Computed properties of Y4Cu2LiAgC2 (I4/mmm)

This crystal was built from Y2RuAgC (P4/mmm) by replacing Ru by Cu, then replacing 50% of the Ag by Li in an ordered pattern.

Our DFT code relaxed the cell in r2SCAN, with our DFT code's soft PAW datasets, plane waves to 500 eV, Gaussian smearing of 0.1 eV. A copy was also relaxed with the hybrid HSE06 (our DFT code), PBEsol (our DFT code) and the machine-learned potential PET-OMAD-S.

Computing times, on virtual CPUs of a shared AMD EPYC server
Method | k-points | One run
r2SCAN (our DFT code) | 7×7×7 | 70 s on 1 CPU
r2SCAN (GPAW) | 7×7×7 | not given
PBEsol (our DFT code) | 7×7×7 | 41 s on 1 CPU
rSCAN (GPAW) | 7×7×7 | not given
HSE06 (our DFT code) | 7×7×7 | 77 s on 8 CPUs
PET-OMAD-S | n/a | under 1 s on 1 CPU
One run is the wall time to compute the 10-atom cell from scratch, at fixed geometry with those k-points, plus any analysis of its bands, orbitals and charges, which differs between methods.

The formation energy's elemental references include diamond-cubic C. HSE06 tends to make a metal's bands too wide and its moments too large, so a GGA is often nearer to measurement. The density of states is a broadened average over interpolated bands, and can be 20% or more from the value at the Fermi level itself.

Property | r2SCAN | HSE06 | PBEsol | PET-OMAD-S
Formation energy (eV/atom) | −0.195 | −0.135 | −0.147 | −0.128
Volume per atom (Å³) | 18.97 | 19.17 | 18.39 | 18.42
Bulk modulus (GPa) | n/a | 84 | 92 | 86
Density of states within 0.4 eV of E_F (states/eV per atom) | 0.68 | 0.55 | 0.74 | n/a
Shear modulus (GPa) | n/a | 39 | 43 | 37
Debye temperature from elasticity (K) | n/a | 335 | 347 | 324

It has no band gap in r2SCAN. It has none in HSE06 either.

At 0 K, r2SCAN finds no imaginary vibration at the zone centre. Its r2SCAN energy of mixing from Y2CuAgC and Y2CuLiC in the P4/mmm structure is −6 meV/atom.

The crystal is tetragonal (I4/mmm). Its primitive cell in extended XYZ format, in Å:
10
Lattice="4.9775 0 3.8281 0 4.9775 3.8281 0 -4.9775 3.8281" pbc="T T T"
C 0 0 1.914
C 0 0 5.742
Y 0 2.489 1.914
Y 0 -2.489 1.914
Y 2.489 0 1.914
Y 2.489 0 5.742
Cu 0 0 0
Cu 0 0 3.828
Li 2.489 -2.489 3.828
Ag 2.489 2.489 3.828